Computed properties of TaMoSi3C5 (P3m1)

This crystal was built from TaWSi3C5 (P3m1; itself made from SiC by substitution) by replacing W by Mo.

Method
r2SCAN: meta-GGA DFT (VASP), gave the structure
HSE06: hybrid DFT (VASP), at the r2SCAN geometry
PBEsol: plane-wave DFT (VASP), relaxed for itself

Computing times, on virtual CPUs of a shared Intel Xeon server
Method | k-points | One run
r2SCAN (VASP) | 11×11×2 | not given
r2SCAN (GPAW) | 11×11×2 | 3.8 min on 2 CPUs
PBEsol (VASP) | 11×11×2 | not given
MVS (VASP) | 11×11×2 | not given
r2SCAN+rVV10 (VASP) | 11×11×2 | not given
HSE06 (VASP) | 16×16×4 | not given
RPA@PBEsol (VASP) | n/a | not given
PBEsol+DMFT (w2dynamics) | 14×14×4 | not given
One run is the wall time to compute the 10-atom cell from scratch, at fixed geometry with those k-points, plus any analysis of its bands, orbitals and charges, which differs between methods. HSE06 (VASP) takes its exact exchange from every second k-point along each axis. The RPA's time for a cell covers about twenty starts of its program, on the primitive cell and several k-meshes, which count as one run. DMFT's k-points and times are for primitive cells, which can have fewer atoms, and one run covers its bands and all the iterations of its loop.

The formation energy's elemental references include diamond-cubic C. HSE06 tends to make a metal's bands too wide and its moments too large, so a GGA is often nearer to measurement. The density of states is a broadened average over interpolated bands, and can be 20% or more from the value at the Fermi level itself.

Structure
The crystal is trigonal (P3m1). Its primitive cell in JSON:
{"lattice_angstrom": [[3.1464, 0.0, 0.0], [-1.5732, 2.7248, 0.0], [0.0, 0.0, 13.5186]], "species": ["C", "C", "C", "C", "C", "Si", "Si", "Si", "Ta", "Mo"], "fractional": [[0.0, 0.0, 0.9251], [0.6667, 0.3333, 0.3714], [0.3333, 0.6667, 0.1472], [0.0, 0.0, 0.5561], [0.3333, 0.6667, 0.7421], [0.0, 0.0, 0.4135], [0.0, 0.0, 0.7858], [0.3333, 0.6667, 0.5998], [0.3333, 0.6667, 0.9949], [0.6667, 0.3333, 0.2142]]}

Stability
At 0 K, the machine-learned potential PET-OMat-S finds it unstable, with imaginary vibration in a supercell of 40 atoms (down to 29i cm⁻¹). The RPA's numerical error is about 5 meV per atom in a crystal with a clear gap and 15 in one without (40 in a magnetic metal), or at times three times that, so it doesn't resolve smaller differences. In RPA@PBEsol (VASP), at the r2SCAN geometry and so with some strain energy, this crystal's formation energy from the elements is 0.021 eV/atom.

Properties
Property | Method and value
Formation energy (eV/atom) | r2SCAN gives −0.050, PBEsol gives 0.044
Volume per atom (Å³) | r2SCAN gives 11.59, PBEsol gives 11.50
Density of states at E_F (states/eV per atom) | r2SCAN gives 0.30, HSE06 gives 0.19, PBEsol gives 0.32

It has no band gap in r2SCAN, and the states at the Fermi level are mainly Mo d and Ta d. It has none in HSE06 either. Dynamical mean-field theory (PBEsol+DMFT in w2dynamics; U = 3.2 eV and J = 0.53 eV on Mo d) describes the paramagnet at 600 K. Such results depend on U and J. The paramagnet is a Fermi liquid. It has a mass enhancement of 1.1 and no large unscreened d moment.